Computed properties of InGa5P3As3 (P3m1)

The starting structure is that of GaAs (F-43m), with 1/2 of the As replaced by P and 1/6 of the Ga replaced by In in one ordered arrangement.

Method
The geometry is from PBE (VASP, 450 eV cutoff) under symmetry constraints. Single-point runs followed with G0W0@PBE (VASP). Values from the machine-learned potential PET-OMat-S+D3(BJ) follow a separate relaxation.

Computing times, on virtual CPUs of a shared server
Method | k-points | One run
PBE (VASP) | 7×7×1 | not given
r2SCAN (GPAW) | 7×7×1 | 3.2 min on 4 CPUs
HSE06@PBE (GPAW) | 4×4×1 | 64 s on 2 CPUs
G0W0@PBE (VASP) | 3×3×1 | not given
PET-OMat-S+D3(BJ) | n/a | under 1 s on 1 CPU
One run is the wall time to compute the 12-atom cell from scratch, at fixed geometry with those k-points, plus any analysis of its bands, orbitals and charges, which differs between methods.

The G0W0@PBE gap is rough, as its k-mesh is coarse. The formation energy's elemental references include orthorhombic P.

Structure
The crystal is trigonal (P3m1). Its primitive cell in POSCAR format:
InGa5P3As3
1.0
4.0315 0 0
-2.0157 3.4914 0
0 0 19.7611
P Ga As In
3 5 3 1
Direct
0 0 0.1146
0 0 0.6297
0.3333 0.6667 0.7884
0 0 0.9944
0.6667 0.3333 0.3408
0 0 0.5091
0.3333 0.6667 0.6675
0.6667 0.3333 0.8261
0.3333 0.6667 0.298
0.6667 0.3333 0.4663
0.6667 0.3333 0.9518
0.3333 0.6667 0.1632

Properties
Property | PBE | G0W0@PBE | PET-OMat-S+D3(BJ)
Band gap (eV) | 0.46 | 1.21 | n/a
Formation energy (eV/atom) | −0.338 | n/a | −0.299
Volume per atom (Å³) | 23.18 | n/a | 22.42
Bulk modulus (GPa) | 65 | n/a | 69
Harmonic-mean electron mass (m_e) | 0.038 | n/a | n/a

In PBE the gap is direct; the valence edge is mainly As p and P p; the conduction edge is mainly Ga s, As s and P s.

Stability
At 0 K, PBE finds no imaginary vibration at the zone centre.